Relaxed structures: SnGeO2

In SnGeO2, one O atom in 16 (next to 4 Sn) was replaced by N or F. All runs used one cell of 32 atoms, in which the atoms and the lattice relaxed.

N substituting for O (next to 4 Sn) in SnGeO2 (P4/nmm), 1 in 16, relaxed in rev-vdW-DF2 (VASP):
{"group": "P-4m2", "cell": {"a": 7.458, "c": 9.139}, "sites": [["Ge", "4j", 0, 0.251, 0.3911], ["Ge", "4k", 0.2507, 0.5, 0.6088], ["N", "1b", 0.5, 0.5, 0], ["O", "1a", 0, 0, 0], ["O", "1c", 0.5, 0.5, 0.5], ["O", "1d", 0, 0, 0.5], ["O", "2g", 0, 0.5, 0.5015], ["O", "2g", 0, 0.5, 0.9942], ["O", "4h", 0.2444, 0.2444, 0], ["O", "4i", 0.251, 0.251, 0.5], ["Sn", "4j", 0, 0.2478, 0.8683], ["Sn", "4k", 0.254, 0.5, 0.1258]]}

F substituting for O (next to 4 Sn) in SnGeO2 (P4/nmm), 1 in 16, relaxed in rev-vdW-DF2 (VASP):
{"group": "P-4m2", "cell": {"a": 7.447, "c": 9.108}, "sites": [["F", "1b", 0.5, 0.5, 0], ["Ge", "4j", 0, 0.2499, 0.391], ["Ge", "4k", 0.2495, 0.5, 0.6107], ["O", "1a", 0, 0, 0], ["O", "1c", 0.5, 0.5, 0.5], ["O", "1d", 0, 0, 0.5], ["O", "2g", 0, 0.5, 0.0044], ["O", "2g", 0, 0.5, 0.4997], ["O", "4h", 0.2557, 0.2557, 0], ["O", "4i", 0.2488, 0.2488, 0.5], ["Sn", "4j", 0, 0.2508, 0.8665], ["Sn", "4k", 0.2369, 0.5, 0.141]]}
